Relaxed structures: HgZn2S2Se

In HgZn2S2Se, every Hg atom was replaced by Cd or Pb. Each began in the structure of HgZn2S2Se, and the atoms and the lattice relaxed within its symmetry.

CdZn2S2Se (P3m1), relaxed in PBE (VASP):
{"group": "P3m1", "cell": {"a": 4.0, "c": 20.05}, "sites": [["Cd", "1a", 0, 0, 0.8539], ["Cd", "1b", "1/3", "2/3", 0.6616], ["S", "1a", 0, 0, 0.2888], ["S", "1a", 0, 0, 0.981], ["S", "1b", "1/3", "2/3", 0.135], ["S", "1b", "1/3", "2/3", 0.4428], ["Se", "1a", 0, 0, 0.6017], ["Se", "1b", "1/3", "2/3", 0.7935], ["Zn", "1a", 0, 0, 0.1711], ["Zn", "1a", 0, 0, 0.4783], ["Zn", "1b", "1/3", "2/3", 0.0173], ["Zn", "1b", "1/3", "2/3", 0.325]]}

PbZn2S2Se (P3m1), unstable to distortion according to a learned potential, relaxed in PBE (VASP):
{"group": "P3m1", "cell": {"a": 3.959, "c": 22.273}, "sites": [["Pb", "1a", 0, 0, 0.8673], ["Pb", "1b", "1/3", "2/3", 0.647], ["S", "1a", 0, 0, 0.0103], ["S", "1a", 0, 0, 0.2892], ["S", "1b", "1/3", "2/3", 0.1505], ["S", "1b", "1/3", "2/3", 0.4283], ["Se", "1a", 0, 0, 0.5718], ["Se", "1b", "1/3", "2/3", 0.7915], ["Zn", "1a", 0, 0, 0.179], ["Zn", "1a", 0, 0, 0.4562], ["Zn", "1b", "1/3", "2/3", 0.0406], ["Zn", "1b", "1/3", "2/3", 0.3181]]}

PbZn2S2Se (P3m1), held on the lattice of HgZn2S2Se, relaxed in PBE (VASP):
{"group": "P3m1", "cell": {"a": 4.004, "c": 20.22}, "sites": [["Pb", "1a", 0, 0, 0.8706], ["Pb", "1b", "1/3", "2/3", 0.6488], ["S", "1a", 0, 0, 0.0136], ["S", "1a", 0, 0, 0.2909], ["S", "1b", "1/3", "2/3", 0.1527], ["S", "1b", "1/3", "2/3", 0.4303], ["Se", "1a", 0, 0, 0.5722], ["Se", "1b", "1/3", "2/3", 0.7922], ["Zn", "1a", 0, 0, 0.175], ["Zn", "1a", 0, 0, 0.4512], ["Zn", "1b", "1/3", "2/3", 0.0377], ["Zn", "1b", "1/3", "2/3", 0.3148]]}
